Relaxed structures: BeF2

Films of BeF2 with (10-11) faces were cut to different thicknesses. Each has the bulk's composition, and bare surfaces. The in-plane lattice was held at the bulk's, and all atoms relaxed.

BeF2 (P6222), relaxed in r2SCAN (VASP):
{"group": "P6_222", "cell": {"a": 4.864, "c": 5.335}, "sites": [["Be", "3c", 0, 0.5, "2/3"], ["F", "6j", 0.2094, 0.4187, 0.5]]}

The (10-11) surface of BeF2 (P6222), 6.6 Å film, relaxed in r2SCAN (VASP):
18
Lattice="4.8636 0 0 -2.4318 6.7973 0 0 0 18.8149" pbc="T T F"
F -0.727 3.213 6.784
F 0.838 5.195 7.545
F 0.083 0.378 7.781
Be -0.138 4.008 7.788
F 2.532 0.785 8.129
Be 1.205 6.487 8.276
Be 1.134 1.198 8.463
F 0.953 2.788 8.678
F -1.017 4.448 9.026
F 1.415 6.183 9.789
F 0.953 1.045 10.137
Be 1.134 2.636 10.352
Be -1.227 4.144 10.539
F 2.532 3.049 10.686
F 0.083 3.456 11.034
Be 2.294 6.623 11.027
F -1.593 5.436 11.27
F 4.137 0.621 12.031

The (10-11) surface of BeF2 (P6222), 6.6 Å film, relaxed in PBEsol (VASP):
18
Lattice="4.8845 0 0 -2.4423 6.8213 0 0 0 18.8149" pbc="T T F"
F -0.679 3.223 6.745
F 0.846 5.216 7.562
F 0.066 0.389 7.772
Be -0.123 4.011 7.783
F 2.525 0.788 8.105
Be 1.199 6.524 8.283
Be 1.127 1.2 8.465
F 0.96 2.8 8.682
F -1.036 4.425 9.012
F 1.406 6.244 9.803
F 0.96 1.047 10.133
Be 1.127 2.647 10.35
Be -1.244 4.145 10.532
F 2.525 3.059 10.71
F 0.066 3.459 11.043
Be 2.319 6.657 11.032
F -1.596 5.453 11.253
F 4.206 0.624 12.07

The (10-11) surface of BeF2 (P6222), 10.0 Å film, relaxed in r2SCAN (VASP):
27
Lattice="4.8636 0 0 -2.4318 6.7973 0 0 0 22.1334" pbc="T T F"
F -1.007 3.522 6.888
F 0.797 5.293 7.628
F 0.123 0.426 7.838
Be -0.137 4.028 7.898
Be 1.187 1.415 8.197
F 2.563 0.868 8.309
F 0.899 2.837 8.408
Be 1.236 6.536 8.361
F -0.886 4.461 9.262
F 1.513 6.223 9.872
F 0.843 1.071 10.633
Be -1.157 4.045 10.697
F 2.554 3.001 10.789
Be 2.398 6.622 11.067
F 0.123 3.446 11.344
Be 1.275 2.403 11.436
F -1.588 5.377 11.5
F 3.944 0.225 12.261
F 1.546 1.987 12.872
F 3.331 3.611 13.726
F 0.131 5.579 13.825
Be 1.236 6.709 13.772
Be -1.245 5.033 13.937
Be 2.294 2.419 14.235
F 2.555 6.021 14.295
F 3.229 1.154 14.506
F 1.425 2.926 15.245

The (10-11) surface of BeF2 (P6222), 10.0 Å film, relaxed in PBEsol (VASP):
27
Lattice="4.8845 0 0 -2.4423 6.8213 0 0 0 22.1334" pbc="T T F"
F -0.99 3.555 6.819
F 0.813 5.302 7.615
F 0.116 0.417 7.777
Be -0.129 4.032 7.862
Be 1.189 1.409 8.116
F 2.569 0.861 8.245
F 0.91 2.833 8.345
Be 1.242 6.562 8.333
F -0.884 4.43 9.232
F 1.519 6.29 9.853
F 0.849 1.078 10.672
Be -1.175 4.049 10.681
F 2.537 3.023 10.779
Be 2.411 6.646 11.067
F 0.095 3.447 11.354
Be 1.267 2.421 11.452
F -1.594 5.392 11.462
F 3.961 0.181 12.28
F 1.558 2.04 12.901
F 3.352 3.637 13.788
Be 1.242 6.73 13.8
F 0.126 5.609 13.889
Be -1.253 5.061 14.018
Be 2.313 2.438 14.272
F 2.558 6.053 14.356
F 3.255 1.169 14.519
F 1.452 2.916 15.314

The (10-11) surface of BeF2 (P6222), 13.3 Å film, relaxed in r2SCAN (VASP):
36
Lattice="4.8636 0 0 -2.4318 6.7973 0 0 0 25.4518" pbc="T T F"
F -0.952 3.513 6.926
F 0.802 5.292 7.754
F 0.125 0.417 7.927
Be -0.132 4.016 7.979
Be 1.187 1.42 8.232
F 2.563 0.887 8.335
F 0.909 2.832 8.495
Be 1.226 6.555 8.46
F -0.916 4.394 9.326
F 1.454 6.314 9.987
F 0.826 1.101 10.797
Be -1.167 4.064 10.792
F 2.566 2.986 10.937
Be 2.378 6.635 11.184
Be 1.258 2.435 11.544
F 0.125 3.485 11.453
F -1.608 5.397 11.504
F 3.947 0.205 12.417
F 1.516 2.059 13.034
F 3.255 3.665 13.948
Be 1.258 6.627 13.908
F 0.125 5.577 13.998
Be 2.378 2.427 14.268
F 2.566 6.076 14.515
F 3.257 1.164 14.655
Be -1.167 4.998 14.66
F 1.454 2.748 15.465
F -0.916 4.668 16.126
Be 1.226 2.507 16.992
F 0.909 6.229 16.957
F 0.132 1.377 17.117
Be 3.619 0.844 17.22
F 2.557 1.847 17.525
Be -0.132 5.046 17.472
F 0.802 3.77 17.697
F -0.952 5.549 18.525

The (10-11) surface of BeF2 (P6222), 13.3 Å film, relaxed in PBEsol (VASP):
36
Lattice="4.8845 0 0 -2.4423 6.8213 0 0 0 25.4518" pbc="T T F"
F -0.93 3.549 6.82
F 0.823 5.291 7.719
F 0.13 0.395 7.822
Be -0.12 4.012 7.909
Be 1.199 1.407 8.099
F 2.582 0.878 8.209
F 0.924 2.818 8.391
Be 1.24 6.579 8.392
F -0.916 4.343 9.262
F 1.464 6.398 9.928
Be -1.186 4.06 10.741
F 0.829 1.11 10.825
F 2.549 3.004 10.911
Be 2.385 6.662 11.153
F 0.097 3.492 11.435
F -1.617 5.412 11.423
Be 1.247 2.457 11.548
F 3.953 0.146 12.4
F 1.511 2.126 13.052
Be 1.247 6.637 13.904
F 3.267 3.682 14.029
F 0.097 5.601 14.016
Be 2.385 2.432 14.299
F 2.549 6.09 14.541
F 3.272 1.163 14.627
Be -1.186 5.034 14.711
F 1.464 2.695 15.524
F -0.916 4.751 16.19
Be 1.24 2.514 17.06
F 0.924 6.276 17.061
F 0.14 1.395 17.243
Be 3.641 0.866 17.352
Be -0.12 5.082 17.542
F 2.573 1.877 17.63
F 0.823 3.803 17.733
F -0.93 5.544 18.632
